Relaxed structures: CdS

In CdS, every Cd atom was replaced by Zn or Pb. Each began in the structure of CdS, and the atoms and the lattice relaxed within its symmetry.

PbS (P63mc), unstable to distortion according to a learned potential, relaxed in PBE (GPAW):
{"group": "P6_3mc", "cell": {"a": 5.018, "c": 6.031}, "sites": [["Pb", "2b", "1/3", "2/3", 0.9376], ["S", "2b", "1/3", "2/3", 0.4394]]}

PbS (P63mc), unstable to distortion according to a learned potential, relaxed in AM05 (VASP):
{"group": "P6_3mc", "cell": {"a": 4.966, "c": 5.954}, "sites": [["Pb", "2b", "1/3", "2/3", 0.9383], ["S", "2b", "1/3", "2/3", 0.4387]]}

PbS (P63mc), unstable to distortion according to a learned potential, relaxed in LDA (CP2K):
{"group": "P6_3mc", "cell": {"a": 4.869, "c": 5.841}, "sites": [["Pb", "2b", "1/3", "2/3", 0.938], ["S", "2b", "1/3", "2/3", 0.439]]}
